Relaxed structures: Ba2YOsO6

In Ba2YOsO6, one Y atom in 4 was replaced by Zr, Dy or Hf. All runs used one cell of 40 atoms, in which the atoms and the lattice relaxed.

Ba2YOsO6 (Fm-3m), spin-polarized, not the ground state, relaxed in revPBE0:
{"group": "Fm-3m", "cell": {"a": 8.39}, "sites": [["Ba", "8c", 0.25, 0.25, 0.25], ["O", "24e", 0, 0, 0.2658], ["Os", "4b", 0, 0, 0.5], ["Y", "4a", 0, 0, 0]]}

Ba2YOsO6 (Fm-3m), spin-polarized, not the ground state, relaxed in HSE06:
{"group": "Fm-3m", "cell": {"a": 8.352}, "sites": [["Ba", "8c", 0.25, 0.25, 0.25], ["O", "24e", 0, 0, 0.2656], ["Os", "4b", 0, 0, 0.5], ["Y", "4a", 0, 0, 0]]}

Zr substituting for Y in Ba2YOsO6 (Fm-3m), 1 in 4, spin-polarized, not the ground state, relaxed in r2SCAN:
{"group": "Pm-3m", "cell": {"a": 8.334}, "sites": [["Ba", "8g", 0.2504, 0.2504, 0.2504], ["O", "6e", 0, 0, 0.2552], ["O", "6f", 0.2649, 0.5, 0.5], ["O", "12h", 0, 0.235, 0.5], ["Os", "1b", 0.5, 0.5, 0.5], ["Os", "3d", 0, 0, 0.5], ["Y", "3c", 0, 0.5, 0.5], ["Zr", "1a", 0, 0, 0]]}

Zr substituting for Y in Ba2YOsO6 (Fm-3m), 1 in 4, spin-polarized, not the ground state, relaxed in PBEsol:
{"group": "Pm-3m", "cell": {"a": 8.275}, "sites": [["Ba", "8g", 0.25, 0.25, 0.25], ["O", "6e", 0, 0, 0.2554], ["O", "6f", 0.2647, 0.5, 0.5], ["O", "12h", 0, 0.2354, 0.5], ["Os", "1b", 0.5, 0.5, 0.5], ["Os", "3d", 0, 0, 0.5], ["Y", "3c", 0, 0.5, 0.5], ["Zr", "1a", 0, 0, 0]]}

Hf substituting for Y in Ba2YOsO6 (Fm-3m), 1 in 4, spin-polarized, not the ground state, relaxed in r2SCAN:
{"group": "Pm-3m", "cell": {"a": 8.327}, "sites": [["Ba", "8g", 0.2503, 0.2503, 0.2503], ["Hf", "1a", 0, 0, 0], ["O", "6e", 0, 0, 0.2538], ["O", "6f", 0.2648, 0.5, 0.5], ["O", "12h", 0, 0.235, 0.5], ["Os", "1b", 0.5, 0.5, 0.5], ["Os", "3d", 0, 0, 0.5], ["Y", "3c", 0, 0.5, 0.5]]}

Hf substituting for Y in Ba2YOsO6 (Fm-3m), 1 in 4, spin-polarized, not the ground state, relaxed in PBEsol (doubtful):
{"group": "Pm-3m", "cell": {"a": 8.267}, "sites": [["Ba", "8g", 0.2502, 0.2502, 0.2502], ["Hf", "1a", 0, 0, 0], ["O", "6e", 0, 0, 0.2543], ["O", "6f", 0.2645, 0.5, 0.5], ["O", "12h", 0, 0.2354, 0.5], ["Os", "1b", 0.5, 0.5, 0.5], ["Os", "3d", 0, 0, 0.5], ["Y", "3c", 0, 0.5, 0.5]]}
